Trigonal Tm2Cr5Ni12 from first principles

The starting structure is that of Y2Mn5Co12 (R-3m), with Y replaced by Tm, Mn replaced by Cr, and Co replaced by Ni.

Method
VASP relaxed the atoms and the lattice in PBE, with PBE PAW potentials (Cr_pv, Ni_pv, Tm_3), a 520 eV cutoff, Gaussian smearing of 0.1 eV and 4×4×4 k-points along the computed cell's own vectors. The spins are collinear and spin–orbit coupling is left out, so no moment has an orbital part. An atom's moment is the part within a sphere round it, so the atoms' moments needn't add up to the cell's.

Computing times, on virtual CPUs of a shared Intel Xeon server
Method | k-points | Work | Runs | Total CPU time
PBE (VASP) | 4×4×4 | 1 cell of 19 atoms, relaxed | 4 | 1.8 h
A total includes any relaxation, mostly from another method's geometry, and further runs for band edges, spin states, other properties or references, whose cells and meshes can differ.

The 4f electrons of Tm are frozen in the core, as in Tm³⁺, so no computed moment includes theirs. By Hund's rules the free ion has 7 μB, from spin and orbit together, and a crystal's field can lower that. The PBE formation energy is against the pure elements, each relaxed by the same method, and has no fitted corrections. In a test on known compounds, such values lay typically 0.05 eV per atom from measured enthalpies, and over 0.18 in one case of ten. It doesn't show whether the crystal is stable against other compounds.

Results
Net spin moment of the 19-atom cell, without the 4f electrons of Tm: PBE gives 0.00 μB
Formation energy: PBE gives −0.134 eV/atom
Volume: PBE gives 12.61 Å³ per atom

In PBE the state given has no atom with a moment of 0.1 μB or more, and no gap or one of under 0.1 eV. Its spins started with sizes of 3 μB on Cr and 1.5 μB on Ni. The crystal was relaxed from a start with parallel spins. No antiparallel start was tried, and one might keep its moments. The relaxation kept the symmetry of the atoms and their starting spins. Any distortions of under 0.02 Å were then averaged out.

Structure
The crystal is trigonal (R-3m). Its 19-atom cell in fractional coordinates:
a, b, c = 6.264, 6.264, 6.264 Å; α, β, γ = 82.28°, 82.28°, 82.28°
Cr 0 0 0.5
Cr 0 0.5 0
Cr 0.5 0 0
Cr 0.9139 0.9139 0.9139
Cr 0.0861 0.0861 0.0861
Ni 0.3028 0.6972 0
Ni 0.6972 0 0.3028
Ni 0 0.3028 0.6972
Ni 0.3028 0 0.6972
Ni 0 0.6972 0.3028
Ni 0.6972 0.3028 0
Ni 0.3394 0.3394 0.8582
Ni 0.3394 0.8582 0.3394
Ni 0.8582 0.3394 0.3394
Ni 0.6606 0.6606 0.1418
Ni 0.6606 0.1418 0.6606
Ni 0.1418 0.6606 0.6606
Tm 0.6513 0.6513 0.6513
Tm 0.3487 0.3487 0.3487

Spin moments in μB, without the 4f electrons of Tm, in the same order of atoms:
PBE: 0.00 0.00 0.00 0.00 0.00 0.00 0.00 0.00 0.00 0.00 0.00 0.00 0.00 0.00 0.00 0.00 0.00 0.00 0.00